Relaxed structures: HfZrAg2

The amount of Nb in HfZrAg2 was varied, by putting it in place of one Zr atom in cells of 40 and 16 atoms. In each cell the atoms and the lattice relaxed.

HfZrAg2 (P4mm), relaxed in PBEsol:
{"group": "P4mm", "cell": {"a": 3.423, "c": 6.519}, "sites": [["Ag", "1a", 0, 0, 0.5311], ["Ag", "1b", 0.5, 0.5, 0.7594], ["Hf", "1a", 0, 0, 0.9988], ["Zr", "1b", 0.5, 0.5, 0.2852]]}

HfZrAg2 (P4mm), relaxed in HSE06:
{"group": "P4mm", "cell": {"a": 3.457, "c": 6.641}, "sites": [["Ag", "1a", 0, 0, 0.5315], ["Ag", "1b", 0.5, 0.5, 0.7585], ["Hf", "1a", 0, 0, 0.001], ["Zr", "1b", 0.5, 0.5, 0.2835]]}

HfZrAg2 (P4mm), relaxed in HSE12:
{"group": "P4mm", "cell": {"a": 3.457, "c": 6.64}, "sites": [["Ag", "1a", 0, 0, 0.5319], ["Ag", "1b", 0.5, 0.5, 0.758], ["Hf", "1a", 0, 0, 0.001], ["Zr", "1b", 0.5, 0.5, 0.2837]]}

Nb substituting for Zr in HfZrAg2 (P4mm), 10% Nb, relaxed in r2SCAN:
{"group": "I4", "cell": {"a": 10.895, "c": 13.161}, "sites": [["Ag", "2a", 0, 0, 0.3211], ["Ag", "2a", 0, 0, 0.8211], ["Ag", "4b", 0, 0.5, 0.4334], ["Ag", "8c", 0.0974, 0.1956, 0.936], ["Ag", "8c", 0.0993, 0.2005, 0.4334], ["Ag", "8c", 0.1007, 0.6998, 0.8201], ["Ag", "8c", 0.102, 0.6998, 0.3205], ["Hf", "4b", 0, 0.5, 0.2003], ["Hf", "8c", 0.0986, 0.1985, 0.1991], ["Hf", "8c", 0.0998, 0.1999, 0.7005], ["Nb", "2a", 0, 0, 0.0649], ["Zr", "2a", 0, 0, 0.5576], ["Zr", "8c", 0.1, 0.6999, 0.5573], ["Zr", "8c", 0.1002, 0.6999, 0.0569]]}

Nb substituting for Zr in HfZrAg2 (P4mm), 10% Nb, relaxed in PBEsol:
{"group": "I4", "cell": {"a": 10.813, "c": 12.993}, "sites": [["Ag", "2a", 0, 0, 0.3208], ["Ag", "2a", 0, 0, 0.8214], ["Ag", "4b", 0, 0.5, 0.4338], ["Ag", "8c", 0.0975, 0.196, 0.9364], ["Ag", "8c", 0.0992, 0.2003, 0.4338], ["Ag", "8c", 0.1008, 0.6999, 0.8201], ["Ag", "8c", 0.102, 0.6999, 0.3205], ["Hf", "4b", 0, 0.5, 0.2003], ["Hf", "8c", 0.0985, 0.1986, 0.1989], ["Hf", "8c", 0.0997, 0.1998, 0.7006], ["Nb", "2a", 0, 0, 0.0639], ["Zr", "2a", 0, 0, 0.5573], ["Zr", "8c", 0.1001, 0.7, 0.557], ["Zr", "8c", 0.1004, 0.6997, 0.0567]]}

Nb substituting for Zr in HfZrAg2 (P4mm), 10% Nb, relaxed in HSE06:
{"group": "I4", "cell": {"a": 10.918, "c": 13.225}, "sites": [["Ag", "2a", 0, 0, 0.3214], ["Ag", "2a", 0, 0, 0.8213], ["Ag", "4b", 0, 0.5, 0.4337], ["Ag", "8c", 0.0974, 0.1954, 0.9363], ["Ag", "8c", 0.0994, 0.2006, 0.4336], ["Ag", "8c", 0.1005, 0.6998, 0.8205], ["Ag", "8c", 0.102, 0.6997, 0.321], ["Hf", "4b", 0, 0.5, 0.1993], ["Hf", "8c", 0.0986, 0.1985, 0.1983], ["Hf", "8c", 0.1, 0.2, 0.6995], ["Nb", "2a", 0, 0, 0.0654], ["Zr", "2a", 0, 0, 0.5578], ["Zr", "8c", 0.0999, 0.6999, 0.5575], ["Zr", "8c", 0.1001, 0.7, 0.0571]]}

Nb substituting for Zr in HfZrAg2 (P4mm), 25% Nb, relaxed in r2SCAN:
{"group": "I4mm", "cell": {"a": 6.867, "c": 13.131}, "sites": [["Ag", "2a", 0, 0, 0.1266], ["Ag", "2a", 0, 0, 0.631], ["Ag", "4b", 0, 0.5, 0.1305], ["Ag", "8c", 0.244, 0.244, 0.5148], ["Hf", "8c", 0.2486, 0.2486, 0.251], ["Nb", "2a", 0, 0, 0.3847], ["Zr", "2a", 0, 0, 0.894], ["Zr", "4b", 0, 0.5, 0.3942]]}

Nb substituting for Zr in HfZrAg2 (P4mm), 25% Nb, relaxed in PBEsol:
{"group": "I4mm", "cell": {"a": 6.82, "c": 12.951}, "sites": [["Ag", "2a", 0, 0, 0.1267], ["Ag", "2a", 0, 0, 0.6309], ["Ag", "4b", 0, 0.5, 0.1305], ["Ag", "8c", 0.2442, 0.2442, 0.5144], ["Hf", "8c", 0.2484, 0.2484, 0.2511], ["Nb", "2a", 0, 0, 0.3859], ["Zr", "2a", 0, 0, 0.894], ["Zr", "4b", 0, 0.5, 0.3943]]}

Nb substituting for Zr in HfZrAg2 (P4mm), 25% Nb, relaxed in HSE06:
{"group": "I4mm", "cell": {"a": 6.866, "c": 13.242}, "sites": [["Ag", "2a", 0, 0, 0.1263], ["Ag", "2a", 0, 0, 0.6306], ["Ag", "4b", 0, 0.5, 0.1301], ["Ag", "8c", 0.2439, 0.2439, 0.5145], ["Hf", "8c", 0.2488, 0.2488, 0.2519], ["Nb", "2a", 0, 0, 0.3841], ["Zr", "2a", 0, 0, 0.8941], ["Zr", "4b", 0, 0.5, 0.3941]]}

Nb substituting for Zr in HfZrAg2 (P4mm), 25% Nb, relaxed in HSE12:
{"group": "I4mm", "cell": {"a": 6.861, "c": 13.256}, "sites": [["Ag", "2a", 0, 0, 0.1263], ["Ag", "2a", 0, 0, 0.6303], ["Ag", "4b", 0, 0.5, 0.1298], ["Ag", "8c", 0.2439, 0.2439, 0.5147], ["Hf", "8c", 0.2489, 0.2489, 0.2518], ["Nb", "2a", 0, 0, 0.3841], ["Zr", "2a", 0, 0, 0.8943], ["Zr", "4b", 0, 0.5, 0.3942]]}
